Computed properties of CdHgZn6Te8 (Cm)

The starting structure is that of ZnTe (P6_3mc), with 1/8 of the Zn replaced by Hg and 1/8 of the Zn replaced by Cd in one ordered arrangement.

Method
The geometry is from r2SCAN (VASP, 450 eV cutoff) under symmetry constraints. Single-point runs followed with the hybrid HSE06 (VASP). Values from PBEsol (VASP) follow a separate relaxation.

Computing times, on virtual CPUs of a shared Intel Xeon server
Method | k-points | One run
r2SCAN (VASP) | 6×4×6 | not given
r2SCAN (GPAW) | 6×4×6 | 61 min on 8 CPUs
PBEsol (VASP) | 6×4×6 | not given
mBJ (VASP) | 6×4×6 | not given
TASK (GPAW) | 6×4×6 | 39 min on 8 CPUs
PBEsol0 (VASP) | 3×2×3 | not given
HSE06 (VASP) | 3×2×3 | not given
One run is the wall time to compute the 16-atom cell from scratch, at fixed geometry with those k-points, plus any analysis of its bands, orbitals and charges, which differs between methods.

Spin-orbit coupling is left out of the properties listed below, though the crystal holds Hg and Te.

Properties
Property | Method and value
Band gap (eV) | r2SCAN gives 1.10, HSE06 gives 1.52, PBEsol gives 0.63
Formation energy (eV/atom) | r2SCAN gives −0.498, PBEsol gives −0.344
Volume per atom (Å³) | r2SCAN gives 30.20, PBEsol gives 29.49
Harmonic-mean electron mass (m_e) | r2SCAN gives 0.098, PBEsol gives 0.064

In r2SCAN the gap is direct; the valence edge is mainly Te p; the conduction edge is mainly Te s and Zn s. The hybrid PBEsol0 in the program VASP disagrees on the band gap, giving 2.00 eV.

Stability
At 0 K, the machine-learned potential PET-OMAD-S finds no imaginary vibration in a supercell of 32 atoms.

Structure
The crystal is monoclinic (Cm). Its primitive cell in POSCAR format:
CdHgZn6Te8
1.0
-4.3862 0 0
0 7.5866 -0.0005
2.1931 -3.7933 -14.5191
Zn Cd Te Hg
6 1 8 1
Direct
0.0037 0.6709 0.0073
0.6251 0.9594 0.2501
0.5037 0.1698 0.0074
0.125 0.4595 0.2501
0.746 0.4113 0.4921
0.2461 0.9116 0.4921
0.3769 0.71 0.7538
0.0951 0.7629 0.1903
0.7165 0.0487 0.433
0.5952 0.2628 0.1903
0.2164 0.5487 0.4329
0.8371 0.5047 0.6741
0.4739 0.8071 0.9479
0.3371 0.0034 0.6742
0.9744 0.3078 0.9489
0.8778 0.2115 0.7556